Relaxed structures: Cd2HgTe3

Shear strain was applied to Cd2HgTe3 between [1-100] and [11-20]. The strain is the decrease of the right angle between them, in hundredths of a radian. Indices refer to the conventional cell of the ordered crystal (P3m1). On the cubic axes of the simpler crystal in which Cd and Hg aren't told apart, [11-20] is of the type <110> and [1-100] is of the type <211>. Only the atoms relaxed in the strained cells.

Cd2HgTe3 (P3m1), +0.75% shear strain between [1-100] and [11-20], relaxed in r2SCAN (VASP):
6
Lattice="4.0306 2.3371 0 -4.0132 2.307 0 0 0 11.3592" pbc="T T T"
Cd 0 0.002 0.005
Te 1.35 2.321 0.945
Cd 1.35 2.33 3.791
Te -1.332 2.312 4.723
Hg -1.333 2.325 7.57
Te 0.017 4.643 8.524

Cd2HgTe3 (P3m1), +0.75% shear strain between [1-100] and [11-20], relaxed in PBEsol (VASP):
6
Lattice="3.9926 2.3151 0 -3.9753 2.2852 0 0 0 11.2504" pbc="T T T"
Cd -0.001 0.006 0.004
Te 1.336 2.303 0.934
Cd 1.336 2.31 3.751
Te -1.32 2.292 4.679
Hg -1.318 2.296 7.501
Te 0.018 4.594 8.443

Cd2HgTe3 (P3m1), +1.5% shear strain between [1-100] and [11-20], relaxed in r2SCAN (VASP):
6
Lattice="4.0393 2.3522 0 -4.0045 2.2919 0 0 0 11.3592" pbc="T T T"
Cd 0.001 0.005 0.004
Te 1.359 2.322 0.945
Cd 1.359 2.339 3.791
Te -1.323 2.304 4.723
Hg -1.325 2.323 7.57
Te 0.034 4.638 8.524

Cd2HgTe3 (P3m1), +1.5% shear strain between [1-100] and [11-20], relaxed in PBEsol (VASP):
6
Lattice="4.0012 2.33 0 -3.9667 2.2702 0 0 0 11.2504" pbc="T T T"
Cd -0.002 0.01 0.004
Te 1.343 2.304 0.935
Cd 1.345 2.32 3.751
Te -1.311 2.283 4.68
Hg -1.307 2.294 7.501
Te 0.036 4.589 8.443

Cd2HgTe3 (P3m1), +2.25% shear strain between [1-100] and [11-20], relaxed in r2SCAN (VASP):
6
Lattice="4.048 2.3673 0 -3.9958 2.2768 0 0 0 11.3592" pbc="T T T"
Cd 0 0.011 0.005
Te 1.367 2.324 0.945
Cd 1.366 2.35 3.79
Te -1.315 2.296 4.724
Hg -1.314 2.32 7.57
Te 0.052 4.632 8.524

Cd2HgTe3 (P3m1), +2.25% shear strain between [1-100] and [11-20], relaxed in PBEsol (VASP):
6
Lattice="4.0098 2.3449 0 -3.9581 2.2553 0 0 0 11.2504" pbc="T T T"
Cd -0.002 0.014 0.004
Te 1.352 2.304 0.935
Cd 1.354 2.33 3.751
Te -1.302 2.275 4.68
Hg -1.298 2.293 7.501
Te 0.053 4.584 8.443
